Relaxed structures: YCuSi

One point defect at a time was put into YCuSi: Si vacancy; Cu-on-Y antisite. The perfect cell has 36 atoms. Its lattice was held, and the atoms relaxed.

YCuSi (P-6m2), relaxed in r2SCAN:
{"group": "P-6m2", "cell": {"a": 4.009, "c": 4.06}, "sites": [["Cu", "1f", "2/3", "1/3", 0.5], ["Si", "1d", "1/3", "2/3", 0.5], ["Y", "1a", 0, 0, 0]]}

A neutral Si vacancy in YCuSi (P-6m2), 36-atom cell, relaxed in r2SCAN:
{"group": "R32", "cell": {"a": 13.886, "c": 12.18}, "sites": [["Cu", "9d", 0, 0.1644, 0], ["Cu", "9d", 0, 0.6642, 0], ["Cu", "18f", 0.0019, 0.1686, 0.6688], ["Si", "6c", 0, 0, 0.3288], ["Si", "9d", 0, 0.4991, 0], ["Si", "18f", 0.0023, 0.503, 0.667], ["Y", "9e", 0, 0.3334, 0.5], ["Y", "9e", 0, 0.8331, 0.5], ["Y", "18f", 0.0002, 0.8309, 0.1664]]}

A neutral Si vacancy in YCuSi (P-6m2), 36-atom cell, relaxed in PBEsol (doubtful: it relaxed to a cell whose proportions differ from the given one's by over 8%):
{"group": "R32", "cell": {"a": 14.097, "c": 11.282}, "sites": [["Cu", "9d", 0, 0.1699, 0], ["Cu", "9d", 0, 0.665, 0], ["Cu", "18f", 0.0004, 0.167, 0.6719], ["Si", "6c", 0, 0, 0.3273], ["Si", "9d", 0, 0.4999, 0], ["Si", "18f", 0.0003, 0.502, 0.3344], ["Y", "9e", 0, 0.331, 0.5], ["Y", "9e", 0, 0.8358, 0.5], ["Y", "18f", 0.0009, 0.8335, 0.1648]]}

A neutral Cu-on-Y antisite in YCuSi (P-6m2), 36-atom cell, relaxed in r2SCAN:
{"group": "R32", "cell": {"a": 13.886, "c": 12.18}, "sites": [["Cu", "3a", 0, 0, 0], ["Cu", "9e", 0, 0.3331, 0.5], ["Cu", "9e", 0, 0.8335, 0.5], ["Cu", "18f", 0.0004, 0.836, 0.841], ["Si", "9e", 0, 0.1655, 0.5], ["Si", "9e", 0, 0.6668, 0.5], ["Si", "18f", 0.0005, 0.1673, 0.1663], ["Y", "6c", 0, 0, 0.3292], ["Y", "9d", 0, 0.5004, 0], ["Y", "18f", 0.0019, 0.5008, 0.3334]]}

A neutral Cu-on-Y antisite in YCuSi (P-6m2), 36-atom cell, relaxed in PBEsol (doubtful: it relaxed to a cell whose proportions differ from the given one's by over 8%):
{"group": "R32", "cell": {"a": 14.097, "c": 11.282}, "sites": [["Cu", "3a", 0, 0, 0], ["Cu", "9e", 0, 0.3307, 0.5], ["Cu", "9e", 0, 0.836, 0.5], ["Cu", "18f", 0.0005, 0.8344, 0.1333], ["Si", "9e", 0, 0.1623, 0.5], ["Si", "9e", 0, 0.6696, 0.5], ["Si", "18f", 0.0019, 0.1672, 0.1294], ["Y", "6c", 0, 0, 0.3126], ["Y", "9d", 0, 0.5013, 0], ["Y", "18f", 0.0227, 0.5136, 0.3418]]}
